Relaxed structures: K3Na3Bi2

In K3Na3Bi2, every Na atom was replaced by Li, Ag, In or Au. Each began in the structure of K3Na3Bi2, and the atoms and the lattice relaxed within its symmetry.

K3Na3Bi2 (P-6m2), unstable to distortion according to a learned potential, relaxed in PBEsol:
{"group": "P-6m2", "cell": {"a": 5.798, "c": 10.308}, "sites": [["Bi", "1c", "1/3", "2/3", 0], ["Bi", "1f", "2/3", "1/3", 0.5], ["K", "1b", 0, 0, 0.5], ["K", "2i", "2/3", "1/3", 0.1667], ["Na", "1a", 0, 0, 0], ["Na", "2h", "1/3", "2/3", 0.3343]]}

K3Na3Bi2 (P-6m2), unstable to distortion according to a learned potential, relaxed in r2SCAN+D3(BJ):
{"group": "P-6m2", "cell": {"a": 5.781, "c": 10.233}, "sites": [["Bi", "1c", "1/3", "2/3", 0], ["Bi", "1f", "2/3", "1/3", 0.5], ["K", "1b", 0, 0, 0.5], ["K", "2i", "2/3", "1/3", 0.165], ["Na", "1a", 0, 0, 0], ["Na", "2h", "1/3", "2/3", 0.3343]]}

K3Li3Bi2 (P-6m2), unstable to distortion according to a learned potential, relaxed in PBEsol:
{"group": "P-6m2", "cell": {"a": 5.554, "c": 9.985}, "sites": [["Bi", "1c", "1/3", "2/3", 0], ["Bi", "1f", "2/3", "1/3", 0.5], ["K", "1b", 0, 0, 0.5], ["K", "2i", "2/3", "1/3", 0.1651], ["Li", "1a", 0, 0, 0], ["Li", "2h", "1/3", "2/3", 0.3451]]}

K3Li3Bi2 (P-6m2), unstable to distortion according to a learned potential, relaxed in r2SCAN+D3(BJ):
{"group": "P-6m2", "cell": {"a": 5.565, "c": 9.922}, "sites": [["Bi", "1c", "1/3", "2/3", 0], ["Bi", "1f", "2/3", "1/3", 0.5], ["K", "1b", 0, 0, 0.5], ["K", "2i", "2/3", "1/3", 0.1634], ["Li", "1a", 0, 0, 0], ["Li", "2h", "1/3", "2/3", 0.3433]]}

K3Ag3Bi2 (P-6m2), unstable to distortion according to a learned potential, relaxed in PBEsol:
{"group": "P-6m2", "cell": {"a": 5.365, "c": 9.743}, "sites": [["Ag", "1a", 0, 0, 0], ["Ag", "2h", "1/3", "2/3", 0.3599], ["Bi", "1c", "1/3", "2/3", 0], ["Bi", "1f", "2/3", "1/3", 0.5], ["K", "1b", 0, 0, 0.5], ["K", "2i", "2/3", "1/3", 0.1671]]}

K3Ag3Bi2 (P-6m2), unstable to distortion according to a learned potential, relaxed in r2SCAN+D3(BJ):
{"group": "P-6m2", "cell": {"a": 5.402, "c": 9.632}, "sites": [["Ag", "1a", 0, 0, 0], ["Ag", "2h", "1/3", "2/3", 0.3564], ["Bi", "1c", "1/3", "2/3", 0], ["Bi", "1f", "2/3", "1/3", 0.5], ["K", "1b", 0, 0, 0.5], ["K", "2i", "2/3", "1/3", 0.1644]]}

K3In3Bi2 (P-6m2), unstable to distortion according to a learned potential, relaxed in PBEsol (doubtful: the k-mesh, or the interpolation on it, may be too coarse):
{"group": "P-6m2", "cell": {"a": 5.683, "c": 10.445}, "sites": [["Bi", "1c", "1/3", "2/3", 0], ["Bi", "1f", "2/3", "1/3", 0.5], ["In", "1a", 0, 0, 0], ["In", "2h", "1/3", "2/3", 0.351], ["K", "1b", 0, 0, 0.5], ["K", "2i", "2/3", "1/3", 0.1736]]}

K3In3Bi2 (P-6m2), unstable to distortion according to a learned potential, relaxed in r2SCAN+D3(BJ) (doubtful: the k-mesh, or the interpolation on it, may be too coarse):
{"group": "P-6m2", "cell": {"a": 5.716, "c": 10.433}, "sites": [["Bi", "1c", "1/3", "2/3", 0], ["Bi", "1f", "2/3", "1/3", 0.5], ["In", "1a", 0, 0, 0], ["In", "2h", "1/3", "2/3", 0.3505], ["K", "1b", 0, 0, 0.5], ["K", "2i", "2/3", "1/3", 0.1722]]}

K3Au3Bi2 (P-6m2), unstable to distortion according to a learned potential, relaxed in PBEsol:
{"group": "P-6m2", "cell": {"a": 5.276, "c": 9.575}, "sites": [["Au", "1a", 0, 0, 0], ["Au", "2h", "1/3", "2/3", 0.3569], ["Bi", "1c", "1/3", "2/3", 0], ["Bi", "1f", "2/3", "1/3", 0.5], ["K", "1b", 0, 0, 0.5], ["K", "2i", "2/3", "1/3", 0.1691]]}

K3Au3Bi2 (P-6m2), unstable to distortion according to a learned potential, relaxed in r2SCAN+D3(BJ):
{"group": "P-6m2", "cell": {"a": 5.302, "c": 9.497}, "sites": [["Au", "1a", 0, 0, 0], ["Au", "2h", "1/3", "2/3", 0.3541], ["Bi", "1c", "1/3", "2/3", 0], ["Bi", "1f", "2/3", "1/3", 0.5], ["K", "1b", 0, 0, 0.5], ["K", "2i", "2/3", "1/3", 0.1669]]}

K3In3Bi2 (P-6m2), held on the lattice of K3Na3Bi2, relaxed in r2SCAN:
{"group": "P-6m2", "cell": {"a": 5.839, "c": 10.358}, "sites": [["Bi", "1c", "1/3", "2/3", 0], ["Bi", "1f", "2/3", "1/3", 0.5], ["In", "1a", 0, 0, 0], ["In", "2h", "1/3", "2/3", 0.3495], ["K", "1b", 0, 0, 0.5], ["K", "2i", "2/3", "1/3", 0.1704]]}

K3In3Bi2 (P-6m2), held on the lattice of K3Na3Bi2, relaxed in PBEsol:
{"group": "P-6m2", "cell": {"a": 5.799, "c": 10.307}, "sites": [["Bi", "1c", "1/3", "2/3", 0], ["Bi", "1f", "2/3", "1/3", 0.5], ["In", "1a", 0, 0, 0], ["In", "2h", "1/3", "2/3", 0.3486], ["K", "1b", 0, 0, 0.5], ["K", "2i", "2/3", "1/3", 0.1712]]}

K3In3Bi2 (P-6m2), held on the lattice of K3Na3Bi2, relaxed in r2SCAN+D3(BJ):
{"group": "P-6m2", "cell": {"a": 5.782, "c": 10.229}, "sites": [["Bi", "1c", "1/3", "2/3", 0], ["Bi", "1f", "2/3", "1/3", 0.5], ["In", "1a", 0, 0, 0], ["In", "2h", "1/3", "2/3", 0.3466], ["K", "1b", 0, 0, 0.5], ["K", "2i", "2/3", "1/3", 0.1695]]}
